Crystal record: HfGeO4 (P4/mmm)

This crystal was modelled from HfZrO4 (P4/mmm; itself made from ZrO2 by substitution) by replacing Zr by Ge.

Method
The geometry is from PBE (Quantum ESPRESSO, 80 Ry cutoff) under symmetry constraints. Values from the machine-learned potential MACE-MPA-0 and PBEsol (VASP) follow a separate relaxation.

Computing times, on virtual CPUs of a shared server
Method | k-points | One run
PBE (Quantum ESPRESSO) | 11×11×8 | 90 s on 4 CPUs
PBEsol (VASP) | 11×11×8 | not given
MACE-MPA-0 | n/a | under 1 s on 1 CPU
One run is the wall time to compute the 6-atom cell from scratch, at fixed geometry with those k-points, plus any analysis of its bands, orbitals and charges, which differs between methods.

A machine-learned potential finds that this structure, once disturbed, distorts and gains at least 399 meV per atom.

Structure
The crystal is tetragonal (P4/mmm). Its primitive cell in extended XYZ format, in Å:
6
Lattice="3.5209 0 0 0 3.5209 0 0 0 4.9796" pbc="T T T"
O 1.76 0 1.286
O 1.76 0 3.693
O 0 1.76 3.693
O 0 1.76 1.286
Ge 1.76 1.76 2.49
Hf 0 0 0

Hf has 8 O at 2.18 Å; Ge has 8 O at 2.13 Å.

Properties
Method | Formation energy (eV/atom) | Volume per atom (Å³)
PBE | −2.066 | 10.29
MACE-MPA-0 | −2.367 | 10.19
PBEsol | −2.285 | 9.94

It has no band gap in PBE.

Experiment
A sample of this composition has been made, with a cell that fits I41/a (quoted by Shwetha et al., 2014).

Stability
At 0 K, MACE-MPA-0 finds it unstable, with imaginary vibration at the zone centre (down to 318i cm⁻¹).